Relaxed structures: C2H10N2O5

In C2H10N2O5, every O atom was replaced by S, Se or Te. Each began in the structure of C2H10N2O5, and the atoms and the lattice relaxed within its symmetry.

C2H10N2O5 (P21212), relaxed in r2SCAN+D3(BJ):
{"group": "P2_12_12", "cell": {"a": 7.962, "b": 10.291, "c": 3.646}, "sites": [["C", "4c", 0.0937, 0.0223, 0.069], ["H", "4c", 0.0174, 0.7658, 0.7386], ["H", "4c", 0.0606, 0.6443, 0.4308], ["H", "4c", 0.098, 0.48, 0.024], ["H", "4c", 0.1465, 0.7945, 0.3885], ["H", "4c", 0.2076, 0.6944, 0.7327], ["N", "4c", 0.1075, 0.7238, 0.5714], ["O", "2b", 0, 0.5, 0.179], ["O", "4c", 0.1225, 0.1399, 0.0001], ["O", "4c", 0.2029, 0.9381, 0.141]]}

C2H10N2S5 (P21212), relaxed in rVV10:
{"group": "P2_12_12", "cell": {"a": 9.591, "b": 12.24, "c": 4.339}, "sites": [["C", "4c", 0.0728, 0.0239, 0.1241], ["H", "4c", 0.0631, 0.755, 0.7474], ["H", "4c", 0.0874, 0.6546, 0.4751], ["H", "4c", 0.1049, 0.486, 0.0306], ["H", "4c", 0.1588, 0.7822, 0.4375], ["H", "4c", 0.2213, 0.6927, 0.7125], ["N", "4c", 0.1332, 0.7194, 0.5914], ["S", "2b", 0, 0.5, 0.2457], ["S", "4c", 0.0995, 0.1524, 0.9844], ["S", "4c", 0.2056, 0.9493, 0.2739]]}

C2H10N2Se5 (P21212), relaxed in rVV10:
{"group": "P2_12_12", "cell": {"a": 10.025, "b": 12.819, "c": 4.449}, "sites": [["C", "4c", 0.0668, 0.0236, 0.1339], ["H", "4c", 0.0692, 0.7505, 0.7372], ["H", "4c", 0.0908, 0.6557, 0.4685], ["H", "4c", 0.1106, 0.4877, 0.0129], ["H", "4c", 0.16, 0.7774, 0.4339], ["H", "4c", 0.2205, 0.6913, 0.6979], ["N", "4c", 0.1355, 0.7171, 0.5825], ["Se", "2b", 0, 0.5, 0.2477], ["Se", "4c", 0.0953, 0.1588, 0.9905], ["Se", "4c", 0.2094, 0.9495, 0.2976]]}

C2H10N2Te5 (P21212), relaxed in rVV10:
{"group": "P2_12_12", "cell": {"a": 12.362, "b": 12.541, "c": 3.772}, "sites": [["C", "4c", 0.0428, 0.0345, 0.9966], ["H", "4c", 0.0962, 0.5174, 0.3561], ["H", "4c", 0.1476, 0.7353, 0.6495], ["H", "4c", 0.2132, 0.2327, 0.3408], ["H", "4c", 0.2187, 0.7966, 0.3287], ["H", "4c", 0.2207, 0.66, 0.3517], ["N", "4c", 0.2181, 0.7305, 0.4975], ["Te", "2b", 0, 0.5, 0.6733], ["Te", "4c", 0.0306, 0.2053, 0.9878], ["Te", "4c", 0.2077, 0.9807, 0.9917]]}
